Relaxed structures: Ni2SiGe

Films of Ni2SiGe with (010) faces were cut to different thicknesses. Each has the bulk's composition, and bare surfaces. Indices refer to the conventional cell of the ordered crystal (Pmc21). The in-plane lattice was held at the bulk's, and all atoms relaxed.

The (010) surface of Ni2SiGe (Pmc21), 5.7 Å film, relaxed in PBEsol (VASP):
8
Lattice="5.2346 0 0 0 3.3683 0 0 0 17.919" pbc="T T F"
Ni 0.112 0.842 6.848
Ge 1.706 2.526 6.984
Si 3.52 0.842 8.106
Ni 5.131 2.526 8.637
Ni 2.514 2.526 9.282
Si 0.903 0.842 9.813
Ge 4.323 2.526 10.935
Ni 2.729 0.842 11.071

The (010) surface of Ni2SiGe (Pmc21), 11.3 Å film, relaxed in PBE (CP2K):
16
Lattice="5.3013 0 0 0 3.4122 0 0 0 23.58" pbc="T T F"
Ni 0.129 0.853 6.735
Ge 1.773 2.559 6.877
Si 3.607 0.853 8.019
Ni 5.258 2.559 8.586
Ni 2.556 2.559 9.236
Si 0.966 0.853 9.838
Ge 4.288 2.559 10.819
Ni 2.628 0.853 11.432
Ni 5.279 0.853 12.148
Ge 1.637 2.559 12.761
Si 3.616 0.853 13.742
Ni 5.207 2.559 14.344
Ni 2.608 2.559 14.994
Si 0.956 0.853 15.561
Ge 4.424 2.559 16.703
Ni 2.78 0.853 16.845

The (010) surface of Ni2SiGe (Pmc21), 17.0 Å film, relaxed in PBEsol (VASP):
24
Lattice="5.2346 0 0 0 3.3683 0 0 0 29.2411" pbc="T T F"
Ni 0.159 0.842 6.838
Ge 1.764 2.526 6.987
Si 3.565 0.842 8.082
Ni 5.195 2.526 8.642
Ni 2.539 2.526 9.308
Si 0.959 0.842 9.874
Ge 4.257 2.526 10.856
Ni 2.618 0.842 11.432
Ni 0.001 0.842 12.163
Ge 1.634 2.526 12.731
Si 3.564 0.842 13.7
Ni 5.153 2.526 14.281
Ni 2.536 2.526 14.96
Si 0.947 0.842 15.541
Ge 4.252 2.526 16.51
Ni 2.618 0.842 17.078
Ni 0.001 0.842 17.809
Ge 1.64 2.526 18.385
Si 3.576 0.842 19.367
Ni 5.156 2.526 19.933
Ni 2.578 2.526 20.599
Si 0.947 0.842 21.159
Ge 4.382 2.526 22.254
Ni 2.777 0.842 22.403

The (010) surface of Ni2SiGe (Pmc21), 17.0 Å film, relaxed in PBE (CP2K):
24
Lattice="5.3013 0 0 0 3.4122 0 0 0 29.2411" pbc="T T F"
Ni 0.147 0.853 6.695
Ge 1.794 2.559 6.826
Si 3.62 0.853 7.973
Ni 5.275 2.559 8.536
Ni 2.571 2.559 9.19
Si 0.98 0.853 9.785
Ge 4.304 2.559 10.771
Ni 2.642 0.853 11.376
Ni 5.292 0.853 12.104
Ge 1.647 2.559 12.701
Si 3.618 0.853 13.676
Ni 5.219 2.559 14.286
Ni 2.568 2.559 14.955
Si 0.967 0.853 15.565
Ge 4.298 2.559 16.54
Ni 2.641 0.853 17.137
Ni 5.292 0.853 17.865
Ge 1.654 2.559 18.47
Si 3.63 0.853 19.456
Ni 5.222 2.559 20.051
Ni 2.624 2.559 20.705
Si 0.97 0.853 21.268
Ge 4.445 2.559 22.415
Ni 2.798 0.853 22.546
